Relaxed structures: GaAlN2

One point defect at a time was put into GaAlN2: Al vacancy; Al-on-Ga antisite; H interstitial. The perfect cell has 32 atoms. Its lattice was held, and the atoms relaxed.

GaAlN2 (P4/nmm), relaxed in r2SCAN+D3(BJ)-ATM (our DFT code):
{"group": "P4/nmm", "origin": 2, "cell": {"a": 2.912, "c": 8.263}, "sites": [["Al", "2c", 0.25, 0.25, 0.6215], ["Ga", "2c", 0.25, 0.25, 0.1284], ["N", "2c", 0.25, 0.25, 0.3803], ["N", "2c", 0.25, 0.25, 0.869]]}

GaAlN2 (P4/nmm), relaxed in SCAN+rVV10 (VASP):
{"group": "P4/nmm", "origin": 2, "cell": {"a": 2.912, "c": 8.27}, "sites": [["Al", "2c", 0.25, 0.25, 0.6212], ["Ga", "2c", 0.25, 0.25, 0.1286], ["N", "2c", 0.25, 0.25, 0.3804], ["N", "2c", 0.25, 0.25, 0.8686]]}

GaAlN2 (P4/nmm), relaxed in HSE06 (our DFT code):
{"group": "P4/nmm", "origin": 2, "cell": {"a": 2.914, "c": 8.268}, "sites": [["Al", "2c", 0.25, 0.25, 0.6214], ["Ga", "2c", 0.25, 0.25, 0.1287], ["N", "2c", 0.25, 0.25, 0.3803], ["N", "2c", 0.25, 0.25, 0.8691]]}

A neutral Al vacancy in GaAlN2 (P4/nmm), 32-atom cell, spin-polarized, relaxed in r2SCAN (our DFT code):
{"group": "I4mm", "cell": {"a": 5.838, "c": 16.568}, "sites": [["Al", "2a", 0, 0, 0.9397], ["Al", "4b", 0, 0.5, 0.4404], ["Al", "8c", 0.2448, 0.2448, 0.558], ["Ga", "2a", 0, 0, 0.1829], ["Ga", "2a", 0, 0, 0.6926], ["Ga", "4b", 0, 0.5, 0.1862], ["Ga", "8c", 0.2431, 0.2431, 0.3205], ["N", "2a", 0, 0, 0.0622], ["N", "2a", 0, 0, 0.3019], ["N", "2a", 0, 0, 0.5629], ["N", "2a", 0, 0, 0.8136], ["N", "4b", 0, 0.5, 0.0593], ["N", "4b", 0, 0.5, 0.3151], ["N", "8c", 0.2382, 0.2382, 0.9404], ["N", "8c", 0.2469, 0.2469, 0.6819]]}

A neutral Al vacancy in GaAlN2 (P4/nmm), 32-atom cell, spin-polarized, relaxed in PBEsol (our DFT code) (doubtful):
{"group": "I4mm", "cell": {"a": 5.845, "c": 16.585}, "sites": [["Al", "2a", 0, 0, 0.94], ["Al", "4b", 0, 0.5, 0.4399], ["Al", "8c", 0.2435, 0.2435, 0.5581], ["Ga", "2a", 0, 0, 0.1827], ["Ga", "2a", 0, 0, 0.6912], ["Ga", "4b", 0, 0.5, 0.1865], ["Ga", "8c", 0.2427, 0.2427, 0.32], ["N", "2a", 0, 0, 0.0617], ["N", "2a", 0, 0, 0.302], ["N", "2a", 0, 0, 0.5641], ["N", "2a", 0, 0, 0.8137], ["N", "4b", 0, 0.5, 0.0594], ["N", "4b", 0, 0.5, 0.3152], ["N", "8c", 0.2385, 0.2385, 0.9402], ["N", "8c", 0.2476, 0.2476, 0.6826]]}

A neutral Al vacancy in GaAlN2 (P4/nmm), 32-atom cell, spin-polarized, relaxed in r2SCAN+D3(BJ)-ATM (our DFT code):
{"group": "I4mm", "cell": {"a": 5.825, "c": 16.527}, "sites": [["Al", "2a", 0, 0, 0.9396], ["Al", "4b", 0, 0.5, 0.4403], ["Al", "8c", 0.2448, 0.2448, 0.558], ["Ga", "2a", 0, 0, 0.1829], ["Ga", "2a", 0, 0, 0.6925], ["Ga", "4b", 0, 0.5, 0.1862], ["Ga", "8c", 0.243, 0.243, 0.3203], ["N", "2a", 0, 0, 0.0622], ["N", "2a", 0, 0, 0.302], ["N", "2a", 0, 0, 0.5628], ["N", "2a", 0, 0, 0.8136], ["N", "4b", 0, 0.5, 0.0594], ["N", "4b", 0, 0.5, 0.3151], ["N", "8c", 0.2385, 0.2385, 0.9404], ["N", "8c", 0.2469, 0.2469, 0.6821]]}

A neutral Al vacancy in GaAlN2 (P4/nmm), 32-atom cell, spin-polarized, relaxed in SCAN+rVV10 (VASP):
{"group": "I4mm", "cell": {"a": 5.824, "c": 16.541}, "sites": [["Al", "2a", 0, 0, 0.9396], ["Al", "4b", 0, 0.5, 0.4405], ["Al", "8c", 0.2451, 0.2451, 0.5581], ["Ga", "2a", 0, 0, 0.1832], ["Ga", "2a", 0, 0, 0.6927], ["Ga", "4b", 0, 0.5, 0.1859], ["Ga", "8c", 0.2433, 0.2433, 0.3206], ["N", "2a", 0, 0, 0.062], ["N", "2a", 0, 0, 0.302], ["N", "2a", 0, 0, 0.562], ["N", "2a", 0, 0, 0.8139], ["N", "4b", 0, 0.5, 0.0594], ["N", "4b", 0, 0.5, 0.315], ["N", "8c", 0.2384, 0.2384, 0.9406], ["N", "8c", 0.2467, 0.2467, 0.6816]]}

A neutral Al-on-Ga antisite in GaAlN2 (P4/nmm), 32-atom cell, relaxed in r2SCAN (our DFT code):
{"group": "I4mm", "cell": {"a": 5.838, "c": 16.568}, "sites": [["Al", "2a", 0, 0, 0.0647], ["Al", "2a", 0, 0, 0.3102], ["Al", "2a", 0, 0, 0.811], ["Al", "4b", 0, 0.5, 0.3107], ["Al", "8c", 0.2496, 0.2496, 0.1888], ["Ga", "2a", 0, 0, 0.5642], ["Ga", "4b", 0, 0.5, 0.0642], ["Ga", "8c", 0.2496, 0.2496, 0.9362], ["N", "2a", 0, 0, 0.1882], ["N", "2a", 0, 0, 0.4354], ["N", "2a", 0, 0, 0.6895], ["N", "2a", 0, 0, 0.9368], ["N", "4b", 0, 0.5, 0.1901], ["N", "4b", 0, 0.5, 0.4344], ["N", "8c", 0.2461, 0.2461, 0.0655], ["N", "8c", 0.25, 0.25, 0.3098]]}

A neutral Al-on-Ga antisite in GaAlN2 (P4/nmm), 32-atom cell, relaxed in PBEsol (our DFT code):
{"group": "I4mm", "cell": {"a": 5.845, "c": 16.585}, "sites": [["Al", "2a", 0, 0, 0.0644], ["Al", "2a", 0, 0, 0.3103], ["Al", "2a", 0, 0, 0.8112], ["Al", "4b", 0, 0.5, 0.3109], ["Al", "8c", 0.2497, 0.2497, 0.1887], ["Ga", "2a", 0, 0, 0.5641], ["Ga", "4b", 0, 0.5, 0.0641], ["Ga", "8c", 0.2496, 0.2496, 0.9363], ["N", "2a", 0, 0, 0.1882], ["N", "2a", 0, 0, 0.4354], ["N", "2a", 0, 0, 0.6895], ["N", "2a", 0, 0, 0.9369], ["N", "4b", 0, 0.5, 0.19], ["N", "4b", 0, 0.5, 0.4345], ["N", "8c", 0.2461, 0.2461, 0.0654], ["N", "8c", 0.25, 0.25, 0.3099]]}

A neutral Al-on-Ga antisite in GaAlN2 (P4/nmm), 32-atom cell, relaxed in r2SCAN+D3(BJ)-ATM (our DFT code):
{"group": "I4mm", "cell": {"a": 5.825, "c": 16.527}, "sites": [["Al", "2a", 0, 0, 0.0646], ["Al", "2a", 0, 0, 0.3103], ["Al", "2a", 0, 0, 0.811], ["Al", "4b", 0, 0.5, 0.3108], ["Al", "8c", 0.2496, 0.2496, 0.1888], ["Ga", "2a", 0, 0, 0.5642], ["Ga", "4b", 0, 0.5, 0.0642], ["Ga", "8c", 0.2496, 0.2496, 0.9362], ["N", "2a", 0, 0, 0.1882], ["N", "2a", 0, 0, 0.4354], ["N", "2a", 0, 0, 0.6895], ["N", "2a", 0, 0, 0.9368], ["N", "4b", 0, 0.5, 0.1901], ["N", "4b", 0, 0.5, 0.4344], ["N", "8c", 0.2461, 0.2461, 0.0655], ["N", "8c", 0.25, 0.25, 0.3098]]}

A neutral Al-on-Ga antisite in GaAlN2 (P4/nmm), 32-atom cell, relaxed in SCAN+rVV10 (VASP):
{"group": "I4mm", "cell": {"a": 5.824, "c": 16.541}, "sites": [["Al", "2a", 0, 0, 0.0646], ["Al", "2a", 0, 0, 0.3102], ["Al", "2a", 0, 0, 0.8109], ["Al", "4b", 0, 0.5, 0.3106], ["Al", "8c", 0.2495, 0.2495, 0.1889], ["Ga", "2a", 0, 0, 0.5644], ["Ga", "4b", 0, 0.5, 0.0643], ["Ga", "8c", 0.2495, 0.2495, 0.9359], ["N", "2a", 0, 0, 0.1884], ["N", "2a", 0, 0, 0.4353], ["N", "2a", 0, 0, 0.6897], ["N", "2a", 0, 0, 0.9368], ["N", "4b", 0, 0.5, 0.1903], ["N", "4b", 0, 0.5, 0.4342], ["N", "8c", 0.2459, 0.2459, 0.0657], ["N", "8c", 0.25, 0.25, 0.8098]]}

A neutral Al-on-Ga antisite in GaAlN2 (P4/nmm), 32-atom cell, relaxed in HSE06 (our DFT code):
{"group": "I4mm", "cell": {"a": 5.828, "c": 16.536}, "sites": [["Al", "2a", 0, 0, 0.0647], ["Al", "2a", 0, 0, 0.3103], ["Al", "2a", 0, 0, 0.8109], ["Al", "4b", 0, 0.5, 0.3107], ["Al", "8c", 0.2496, 0.2496, 0.1888], ["Ga", "2a", 0, 0, 0.5643], ["Ga", "4b", 0, 0.5, 0.0643], ["Ga", "8c", 0.2495, 0.2495, 0.9361], ["N", "2a", 0, 0, 0.1883], ["N", "2a", 0, 0, 0.4355], ["N", "2a", 0, 0, 0.6894], ["N", "2a", 0, 0, 0.9368], ["N", "4b", 0, 0.5, 0.1901], ["N", "4b", 0, 0.5, 0.4344], ["N", "8c", 0.2462, 0.2462, 0.0654], ["N", "8c", 0.25, 0.25, 0.3098]]}

A neutral H interstitial in GaAlN2 (P4/nmm), 32-atom cell, relaxed in r2SCAN (our DFT code):
33
Lattice="0 5.8382 0 -5.8382 0 0 2.9191 2.9191 8.2842" pbc="T T T"
N -2.891 1.427 1.09
N 0.026 1.432 1.086
Ga -4.364 2.898 1.052
N -2.886 4.344 1.086
N 0.035 4.353 1.083
Ga -4.343 5.813 1.105
Ga -1.42 5.792 1.052
Ga -1.46 2.858 1.33
Al -2.901 1.417 3.159
Al 0.048 1.419 3.153
N -4.344 2.893 3.157
N -1.424 2.894 3.218
Al -2.899 4.366 3.153
Al 0.05 4.368 3.151
N -4.34 5.816 3.173
N -1.425 5.812 3.157
Al -1.403 2.915 5.132
Al 1.491 2.901 5.14
N -2.88 4.352 5.115
N 0.044 4.362 5.123
Al -1.417 5.809 5.14
Al 1.507 5.825 5.104
N -2.882 7.274 5.12
N 0.034 7.276 5.115
N 1.418 5.736 7.026
N -1.392 2.926 7.138
N 1.513 2.85 7.175
Ga -2.865 4.334 7.194
Ga 0.02 4.338 7.243
N -1.468 5.83 7.175
Ga 0.016 7.291 7.194
Ga -2.777 7.379 7.156
H 1.783 6.101 7.909

A neutral H interstitial in GaAlN2 (P4/nmm), 32-atom cell, relaxed in PBEsol (our DFT code):
33
Lattice="0 5.8452 0 -5.8452 0 0 2.9226 2.9226 8.2926" pbc="T T T"
Ga -4.374 2.899 1.05
Ga -1.424 5.795 1.05
N -2.896 1.427 1.091
N 0.02 1.432 1.082
N -2.891 4.343 1.082
N 0.024 4.347 1.075
Ga -4.352 5.817 1.102
Ga -1.469 2.854 1.328
Al -2.906 1.417 3.16
Al 0.046 1.419 3.154
N -4.351 2.895 3.158
N -1.426 2.897 3.223
Al -2.904 4.369 3.154
Al 0.048 4.371 3.152
N -4.348 5.82 3.173
N -1.428 5.817 3.158
Al -1.403 2.92 5.14
Al 1.492 2.905 5.149
N -2.884 4.356 5.123
N 0.046 4.369 5.133
Al -1.418 5.815 5.149
Al 1.509 5.832 5.114
N -2.886 7.282 5.126
N 0.033 7.284 5.123
N 1.42 5.743 7.043
N -1.389 2.934 7.149
N 1.515 2.852 7.183
Ga -2.87 4.342 7.206
N -1.471 5.838 7.183
Ga 0.019 7.298 7.206
Ga -2.771 7.397 7.158
Ga 0.022 4.345 7.258
H 1.818 6.142 7.914

A neutral H interstitial in GaAlN2 (P4/nmm), 32-atom cell, relaxed in r2SCAN+D3(BJ)-ATM (our DFT code):
33
Lattice="0 5.8249 0 -5.8249 0 0 2.9125 2.9125 8.2634" pbc="T T T"
Ga -4.354 2.891 1.048
Ga -1.417 5.779 1.048
N -2.884 1.424 1.087
N 0.026 1.428 1.082
N -2.88 4.334 1.082
N 0.034 4.343 1.079
Ga -4.333 5.8 1.099
Ga -1.457 2.851 1.326
Al -2.895 1.413 3.15
Al 0.048 1.415 3.144
N -4.335 2.887 3.148
Al -2.893 4.356 3.144
Al 0.05 4.358 3.142
N -1.421 5.798 3.148
N -1.421 2.887 3.21
N -4.331 5.802 3.163
Al -1.4 2.908 5.121
Al 1.487 2.895 5.128
N -2.874 4.342 5.103
N 0.044 4.352 5.111
Al -1.413 5.796 5.128
Al 1.504 5.812 5.091
N -2.875 7.258 5.107
N 0.034 7.259 5.103
N 1.418 5.726 7.009
N -1.39 2.918 7.123
Ga -2.774 7.359 7.139
N 1.508 2.845 7.158
Ga -2.859 4.324 7.177
Ga 0.02 4.329 7.224
N -1.463 5.816 7.158
Ga 0.016 7.274 7.177
H 1.779 6.087 7.896

A neutral H interstitial in GaAlN2 (P4/nmm), 32-atom cell, relaxed in SCAN+rVV10 (VASP):
33
Lattice="0 5.8243 0 -5.8243 0 0 2.9122 2.9122 8.2703" pbc="T T T"
N -2.885 1.423 1.09
N 0.026 1.428 1.084
Ga -4.353 2.889 1.05
N -2.88 4.334 1.084
N 0.033 4.341 1.082
Ga -4.336 5.796 1.095
Ga -1.419 5.779 1.05
Ga -1.455 2.853 1.33
Al 0.047 1.415 3.149
Al -2.893 4.355 3.149
Al 0.05 4.358 3.147
Al -2.895 1.413 3.152
N -4.334 2.887 3.15
N -1.421 2.886 3.215
N -4.331 5.801 3.167
N -1.421 5.798 3.15
Al -1.401 2.907 5.127
Al 1.488 2.894 5.13
N -2.874 4.341 5.107
N 0.044 4.351 5.113
Al -1.414 5.795 5.13
Al 1.504 5.811 5.093
N -2.875 7.257 5.108
N 0.033 7.258 5.107
N 1.422 5.73 7.01
N -1.389 2.918 7.13
Ga -2.774 7.358 7.143
N 1.508 2.847 7.161
Ga -2.858 4.327 7.187
Ga 0.023 4.331 7.227
N -1.46 5.816 7.161
Ga 0.02 7.274 7.187
H 1.776 6.083 7.906

A neutral H interstitial in GaAlN2 (P4/nmm), 32-atom cell, relaxed in HSE06 (our DFT code):
33
Lattice="0 5.8277 0 -5.8277 0 0 2.9139 2.9139 8.2682" pbc="T T T"
N -2.887 1.423 1.087
N 0.022 1.428 1.08
Ga -4.36 2.891 1.051
N -2.882 4.332 1.08
N 0.027 4.337 1.075
Ga -4.338 5.8 1.107
Ga -1.419 5.778 1.051
Ga -1.463 2.847 1.327
Al 0.046 1.415 3.148
N -4.338 2.887 3.15
Al -2.895 4.357 3.148
Al 0.048 4.359 3.146
N -1.423 5.8 3.15
Al -2.897 1.413 3.154
N -1.422 2.888 3.214
N -4.334 5.804 3.167
Al -1.399 2.911 5.123
Al 1.487 2.896 5.131
N -2.876 4.343 5.108
N 0.045 4.355 5.116
Al -1.414 5.798 5.131
Al 1.504 5.814 5.097
N -2.878 7.26 5.111
N 0.033 7.262 5.108
N 1.417 5.727 7.021
N -1.388 2.923 7.124
Ga -2.764 7.373 7.136
N 1.51 2.844 7.161
Ga -2.86 4.328 7.181
Ga 0.02 4.331 7.232
N -1.466 5.821 7.161
Ga 0.018 7.278 7.181
H 1.806 6.116 7.878
